Relaxed structures: Ca2CuO3

Shear strain was applied to Ca2CuO3 between [001] and [100]. The strain is the decrease of the right angle between them, in hundredths of a radian. Only the atoms relaxed in the strained cells.

Ca2CuO3 (Immm), +1.2% shear strain between [001] and [100], relaxed in r2SCAN (VASP):
{"group": "C2/m", "cell": {"a": 12.539, "b": 3.791, "c": 3.255, "beta": 104.36}, "sites": [["Ca", "4i", 0.1491, 0, 0.6479], ["Cu", "2b", 0, 0.5, 0], ["O", "2a", 0, 0, 0], ["O", "4i", 0.16, 0.5, 0.1607]]}

Ca2CuO3 (Immm), +1.2% shear strain between [001] and [100], relaxed in PBEsol (VASP):
{"group": "C2/m", "cell": {"a": 12.426, "b": 3.781, "c": 3.236, "beta": 104.41}, "sites": [["Ca", "4i", 0.149, 0, 0.6478], ["Cu", "2b", 0, 0.5, 0], ["O", "2a", 0, 0, 0], ["O", "4i", 0.1604, 0.5, 0.1613]]}

Ca2CuO3 (Immm), +2.4% shear strain between [001] and [100], relaxed in r2SCAN (VASP):
{"group": "C2/m", "cell": {"a": 12.501, "b": 3.791, "c": 3.255, "beta": 103.71}, "sites": [["Ca", "4i", 0.1491, 0, 0.6468], ["Cu", "2b", 0, 0.5, 0], ["O", "2a", 0, 0, 0], ["O", "4i", 0.1599, 0.5, 0.1614]]}

Ca2CuO3 (Immm), +2.4% shear strain between [001] and [100], relaxed in PBEsol (VASP):
{"group": "C2/m", "cell": {"a": 12.389, "b": 3.781, "c": 3.237, "beta": 103.76}, "sites": [["Ca", "4i", 0.1491, 0, 0.6467], ["Cu", "2b", 0, 0.5, 0], ["O", "2a", 0, 0, 0], ["O", "4i", 0.1604, 0.5, 0.162]]}

Ca2CuO3 (Immm), +3.6% shear strain between [001] and [100], relaxed in r2SCAN (VASP):
{"group": "C2/m", "cell": {"a": 12.465, "b": 3.791, "c": 3.255, "beta": 103.07}, "sites": [["Ca", "4i", 0.1491, 0, 0.6457], ["Cu", "2b", 0, 0.5, 0], ["O", "2a", 0, 0, 0], ["O", "4i", 0.1599, 0.5, 0.162]]}

Ca2CuO3 (Immm), +3.6% shear strain between [001] and [100], relaxed in PBEsol (VASP):
{"group": "C2/m", "cell": {"a": 12.352, "b": 3.781, "c": 3.237, "beta": 103.12}, "sites": [["Ca", "4i", 0.1491, 0, 0.6454], ["Cu", "2b", 0, 0.5, 0], ["O", "2a", 0, 0, 0], ["O", "4i", 0.1604, 0.5, 0.1627]]}
